Relaxed structures: Zr5RuCo4

Films of Zr5RuCo4 were cut with (110) or (101) faces. Each has the bulk's composition, and bare surfaces. Indices refer to the conventional cell of the ordered crystal (P4/mmm). On the cubic axes of the simpler crystal in which Co and Ru aren't told apart, (110) is of the type {110} and (101) is of the type {510}. The in-plane lattice was held at the bulk's, and all atoms relaxed.

The (101) surface of Zr5RuCo4 (P4/mmm), 9.3 Å film, spin-polarized, relaxed in r2SCAN:
30
Lattice="16.4174 0 0 0 3.2208 0 0 0 21.6953" pbc="T T F"
Zr 9.372 0 6.583
Co 1.131 1.61 6.715
Zr 12.541 0 7.197
Co 4.377 1.61 7.22
Zr 15.746 0 7.659
Ru 7.794 1.61 7.786
Zr 2.511 0 8.21
Co 10.75 1.61 8.422
Zr 5.712 0 8.75
Co 13.801 1.61 9.001
Co 0.548 1.61 9.551
Zr 8.85 0 9.74
Co 3.762 1.61 10.128
Zr 11.977 0 10.329
Zr 15.136 0 10.848
Ru 6.927 1.61 10.848
Zr 1.877 0 11.366
Co 10.092 1.61 11.567
Zr 5.004 0 11.955
Co 13.306 1.61 12.144
Co 0.053 1.61 12.694
Zr 8.142 0 12.945
Co 3.104 1.61 13.273
Zr 11.343 0 13.486
Ru 6.06 1.61 13.909
Zr 14.525 0 14.037
Zr 1.313 0 14.499
Co 9.477 1.61 14.475
Co 12.723 1.61 14.98
Zr 4.483 0 15.112

The (101) surface of Zr5RuCo4 (P4/mmm), 9.3 Å film, spin-polarized, relaxed in PBEsol:
30
Lattice="16.016 0 0 0 3.1647 0 0 0 21.6953" pbc="T T F"
Zr 8.918 0 6.419
Co 1.024 1.582 6.909
Zr 12.08 0 7.32
Co 4.244 1.582 7.445
Zr 15.305 0 7.73
Ru 7.412 1.582 7.743
Co 10.267 1.582 7.973
Zr 2.408 0 8.321
Zr 5.5 0 8.903
Co 13.546 1.582 9.049
Zr 8.681 0 9.599
Co 0.544 1.582 9.587
Zr 11.685 0 10.244
Co 3.626 1.582 10.171
Zr 14.766 0 10.848
Ru 6.758 1.582 10.848
Zr 1.831 0 11.451
Co 9.889 1.582 11.524
Zr 4.834 0 12.097
Co 12.971 1.582 12.108
Co 15.985 1.582 12.646
Zr 8.015 0 12.793
Zr 11.108 0 13.375
Co 3.249 1.582 13.722
Zr 14.226 0 13.965
Ru 6.103 1.582 13.952
Co 9.271 1.582 14.25
Zr 1.435 0 14.375
Co 12.491 1.582 14.786
Zr 4.598 0 15.276
